Crystal record: Cu5InSnBi (P4/mmm)

Cu5InSnBi was modelled from Ag5InSnBi (P4/mmm; itself made from Ag3In by substitution) by replacing Ag by Cu.

Structure relaxed by r2SCAN in the program VASP. Relaxed separately: PBEsol (VASP) and the machine-learned potential SevenNet-0.

Computing times, on virtual CPUs of a shared Intel Xeon server
Method | k-points | One run
r2SCAN (VASP) | 8×8×4 | 3.4 min on 4 CPUs
PBEsol (VASP) | 8×8×4 | 2.9 min on 1 CPU
SCAN+rVV10 (VASP) | 8×8×4 | 5.7 min on 4 CPUs
SevenNet-0 | n/a | under 1 s on 1 CPU
One run is the wall time to compute the 8-atom cell from scratch, at fixed geometry with those k-points, plus any analysis of its bands, orbitals and charges, which differs between methods.

The cell's proportions changed by 28% as it relaxed. A machine-learned potential finds that this structure, once disturbed, distorts and gains at least 94 meV per atom. In a related crystal, the density of states at E_F still moved on a denser k-mesh. The density of states is a broadened average over interpolated bands, and can be 20% or more from the value at the Fermi level itself. A review of the runs doubts the density of states, as the k-mesh, or the interpolation on it, may be too coarse.

The crystal is tetragonal (P4/mmm). Its primitive cell in POSCAR format:
Cu5InSnBi
1.0
4.5857 0 0
0 4.5857 0
0 0 6.4707
Cu In Sn Bi
5 1 1 1
Direct
0 0.5 0.796
0.5 0 0.796
0.5 0.5 0
0 0.5 0.204
0.5 0 0.204
0 0 0
0.5 0.5 0.5
0 0 0.5

At 0 K, SevenNet-0 finds it unstable, with imaginary vibration at the zone centre (down to 75i cm⁻¹). In r2SCAN it is unstable against its elements.

Method | Formation energy (eV/atom) | Volume per atom (Å³) | Density of states at E_F (states/eV per atom)
r2SCAN | 0.250 | 17.01 | 0.36
PBEsol | 0.192 | 16.65 | 0.37
SevenNet-0 | 0.186 | 17.24 | n/a

It has no band gap in r2SCAN.